Crystal record: Zr6Al2CO (C2/m)

The starting structure is that of Hf3AlN (Cmcm), with Hf replaced by Zr and N replaced by equal parts of C and O in one ordered arrangement.

Quantum ESPRESSO relaxed the cell in PBEsol, with GBRV 1.5 ultrasoft PBEsol pseudopotentials, cutoffs of 40 Ry for the orbitals and 320 Ry for the density, and Gaussian smearing of 0.1 eV. A copy was also relaxed with the machine-learned potential SevenNet-0.

Computing times, on virtual CPUs of a shared server
Method | k-points | One run
PBEsol (Quantum ESPRESSO) | 11×11×4 | 3.2 min on 16 CPUs
SevenNet-0 | n/a | under 1 s on 1 CPU
One run is the wall time to compute the 10-atom cell from scratch, at fixed geometry with those k-points, plus any analysis of its bands, orbitals and charges, which differs between methods.

The density of states is a broadened average over interpolated bands, and can be 20% or more from the value at the Fermi level itself. The formation energy's elemental references include diamond-cubic C. The k-mesh alone can make changes of about 3% in the density of states, so its trend here is hardly resolved.

data_Zr6Al2CO
_symmetry_space_group_name_H-M 'C2/m'
_symmetry_Int_Tables_number 12
_cell_length_a 11.398
_cell_length_b 3.37
_cell_length_c 8.985
_cell_angle_alpha 90
_cell_angle_beta 90.47
_cell_angle_gamma 90
loop_
_atom_site_label
_atom_site_fract_x
_atom_site_fract_y
_atom_site_fract_z
C1 0 0 0
O1 0 0 0.5
Al1 0.2512 0 0.7475
Zr1 0.3711 0 0.4599
Zr2 0.371 0 0.0446
Zr3 0.045 0 0.2475

Method | Formation energy (eV/atom) | Volume per atom (Å³) | Bulk modulus (GPa) | Density of states at E_F (states/eV per atom)
PBEsol | −1.021 | 17.25 | n/a | 0.63
SevenNet-0 | −0.903 | 17.74 | 135 | n/a

It has no band gap in PBEsol, and the states at the Fermi level are mainly Zr d.

At 0 K, SevenNet-0 finds no imaginary vibration in a supercell of 40 atoms.